Computed properties of Mn2AsF (P4mm)

Mn2AsF was derived from Cu2AsCl (P4mm; itself made from FeTe by substitution) by replacing Cu by Mn, then replacing Cl by F.

The geometry is from rev-vdW-DF2 (VASP, 520 eV cutoff) under symmetry constraints. Single-point runs followed with r2SCAN+rVV10 (VASP).

Computing times, on virtual CPUs of a shared server
Method | k-points | One run
rev-vdW-DF2 (VASP) | 9×9×4 | 2.5 min on 16 CPUs
r2SCAN+rVV10 (VASP) | 9×9×4 | 17 min on 4 CPUs
One run is the wall time to compute the 8-atom cell from scratch, at fixed geometry with those k-points, plus any analysis of its bands, orbitals and charges, which differs between methods.

The cell's proportions changed by 80% as it relaxed. The density of states is a broadened average over interpolated bands, and can be 20% or more from the value at the Fermi level itself. The orbitals' densities at the program's own Fermi level add up to more than the rev-vdW-DF2 density of states. Two such values in three are over 10% too low, and some by half. The formation energy's elemental references include antiferromagnetic fcc Mn. Bulk Mn2AsF was computed with one antiparallel order, which can lower its symmetry. At its relaxed geometry under rev-vdW-DF2, the parallel order ends about 65 meV per magnetic atom higher, and no other order was tried. A review of the runs doubts the density of states, as the average over energy may be centred away from the program's own Fermi level.

data_Mn2AsF
_symmetry_space_group_name_H-M 'P4mm'
_symmetry_Int_Tables_number 99
_cell_length_a 4.31
_cell_length_b 4.31
_cell_length_c 3.274
_cell_angle_alpha 90
_cell_angle_beta 90
_cell_angle_gamma 90
loop_
_atom_site_label
_atom_site_fract_x
_atom_site_fract_y
_atom_site_fract_z
F1 0 0 0.8533
Mn1 0 0.5 0.8856
As1 0.5 0.5 0.3756

Formation energy (eV/atom): rev-vdW-DF2 gives −0.620
Volume per atom (Å³): rev-vdW-DF2 gives 15.20
Density of states within 0.4 eV of E_F (states/eV per atom): rev-vdW-DF2 gives 0.44, r2SCAN+rVV10 gives 0.18

It has no band gap in rev-vdW-DF2, and the states at the Fermi level are mainly Mn d.